NaLaTi2Se6 (P4/mmm)

This crystal was derived from NaLaTi2O6 (Cm; itself made from BaTiO3 by substitution) by replacing O by Se.

How was it computed?
PBEsol: plane-wave DFT (Quantum ESPRESSO), gave the structure
MACE-MPA-0: machine-learned potential, relaxed for itself
r2SCAN: meta-GGA DFT (VASP), at the PBEsol geometry

Computing times, on virtual CPUs of a shared server
Method | k-points | One run
PBEsol (Quantum ESPRESSO) | 7×7×3 | 1.9 min on 6 CPUs
r2SCAN (VASP) | 7×7×3 | not given
MACE-MPA-0 | n/a | under 1 s on 1 CPU
One run is the wall time to compute the 10-atom cell from scratch, at fixed geometry with those k-points, plus any analysis of its bands, orbitals and charges, which differs between methods.

A machine-learned potential finds that this structure, once disturbed, distorts and gains at least 151 meV per atom. The density of states is a broadened average over interpolated bands, and can be 20% or more from the value at the Fermi level itself.

Where are the atoms?
The crystal is tetragonal (P4/mmm). Its primitive cell in extended XYZ format, in Å:
10
Lattice="3.4939 3.4939 0 -3.4939 3.4939 0 0 0 9.818" pbc="T T T"
Se -1.747 1.787 2.18
Se 1.747 1.787 2.18
Se 0 3.534 4.881
Se -1.747 1.787 7.582
Se 1.747 1.787 7.582
Se 0 3.534 9.79
Na 0 0.04 4.881
Ti 0 3.534 2.451
Ti 0 3.534 7.31
La 0 0.04 9.79

What is known of its stability?
At 0 K, MACE-MPA-0 finds it unstable, with imaginary vibration at the zone centre (down to 60i cm⁻¹).

What does the calculation predict?
Method | Formation energy (eV/atom) | Volume per atom (Å³) | Density of states at E_F (states/eV per atom)
PBEsol | −1.156 | 23.97 | 0.35
MACE-MPA-0 | −1.176 | 25.05 | n/a
r2SCAN | n/a | n/a | 0.25

It has no band gap in PBEsol, and the states at the Fermi level are mainly Se p and Ti d.